Relaxed structures: Ge2SSe

A uniaxial stress strained Ge2SSe along [100]. Positive strain is tensile. Indices refer to the conventional cell of the ordered crystal (Pmn21). The atoms and the rest of the lattice relaxed, so that the only stress is the imposed one.

Ge2SSe (Pmn21), relaxed in rev-vdW-DF2 (Quantum ESPRESSO):
{"group": "Pmn2_1", "cell": {"a": 3.792, "b": 10.827, "c": 4.337}, "sites": [["Ge", "2a", 0, 0.1287, 0.3947], ["Ge", "2a", 0, 0.6218, 0.1208], ["S", "2a", 0, 0.4027, 0.9905], ["Se", "2a", 0, 0.8929, 0.494]]}

Ge2SSe (Pmn21), -0.5% uniaxial strain along [100], relaxed in rev-vdW-DF2 (Quantum ESPRESSO):
{"group": "Pmn2_1", "cell": {"a": 3.773, "b": 10.821, "c": 4.363}, "sites": [["Ge", "2a", 0, 0.1293, 0.3889], ["Ge", "2a", 0, 0.6223, 0.1265], ["S", "2a", 0, 0.4028, 0.9941], ["Se", "2a", 0, 0.8932, 0.4906]]}

Ge2SSe (Pmn21), -1% uniaxial strain along [100], relaxed in rev-vdW-DF2 (Quantum ESPRESSO):
{"group": "Pmn2_1", "cell": {"a": 3.754, "b": 10.821, "c": 4.391}, "sites": [["Ge", "2a", 0, 0.1295, 0.386], ["Ge", "2a", 0, 0.6226, 0.1299], ["S", "2a", 0, 0.403, 0.9951], ["Se", "2a", 0, 0.8933, 0.4891]]}

Ge2SSe (Pmn21), -1.5% uniaxial strain along [100], relaxed in rev-vdW-DF2 (Quantum ESPRESSO):
{"group": "Pmn2_1", "cell": {"a": 3.735, "b": 10.824, "c": 4.413}, "sites": [["Ge", "2a", 0, 0.1295, 0.3849], ["Ge", "2a", 0, 0.6228, 0.1313], ["S", "2a", 0, 0.4034, 0.9948], ["Se", "2a", 0, 0.8933, 0.489]]}

Ge2SSe (Pmn21), -1.5% uniaxial strain along [100], other dimensions held, relaxed in rev-vdW-DF2 (Quantum ESPRESSO):
{"group": "Pmn2_1", "cell": {"a": 3.735, "b": 10.826, "c": 4.338}, "sites": [["Ge", "2a", 0, 0.1292, 0.3939], ["Ge", "2a", 0, 0.6227, 0.1218], ["S", "2a", 0, 0.4029, 0.9931], ["Se", "2a", 0, 0.8928, 0.4912]]}
